Crystal record: Pt4Pd2Si3 (Amm2)

The starting structure is that of Pt2Si (P-62m), with 1/3 of the Pt replaced by Pd in one ordered arrangement.

PBE: plane-wave DFT (VASP), gave the structure
PET-MAD-S 1.6: machine-learned potential, relaxed for itself

Computing times, on virtual CPUs of a shared server
Method | k-points | One run
PBE (VASP) | 8×5×5 | 2.4 min on 1 CPU
r2SCAN (VASP) | 8×5×5 | 3.8 min on 2 CPUs
PET-MAD-S 1.6 | n/a | under 1 s on 1 CPU
One run is the wall time to compute the 9-atom cell from scratch, at fixed geometry with those k-points, plus any analysis of its bands, orbitals and charges, which differs between methods.

The density of states is a broadened average over interpolated bands, and can be 20% or more from the value at the Fermi level itself. The k-mesh alone can make changes of about 3% in the density of states, so its trend here is hardly resolved.

Property | Method and value
Formation energy (eV/atom) | PBE gives −0.631, PET-MAD-S 1.6 gives −0.656
Volume per atom (Å³) | PBE gives 14.72, PET-MAD-S 1.6 gives 14.47
Bulk modulus (GPa) | PET-MAD-S 1.6 gives 156
Density of states at E_F (states/eV per atom) | PBE gives 0.23

It has no band gap in PBE.

At 0 K, PET-MAD-S 1.6 finds it unstable, with imaginary vibration in a supercell of 72 atoms (down to 28i cm⁻¹).

The crystal is orthorhombic (Amm2). Its primitive cell in extended XYZ format, in Å:
9
Lattice="0 3.5722 0 5.5084 0 -3.3658 -5.5084 0 -3.3658" pbc="T T T"
Si -1.813 0 -3.425
Si 1.813 0 -3.425
Si 0 1.786 -0.066
Pd -4.034 0 -2.48
Pd 4.034 0 -2.48
Pt -3.263 1.786 -4.514
Pt 0 1.786 -4.159
Pt 3.263 1.786 -4.514
Pt 0 0 -1.864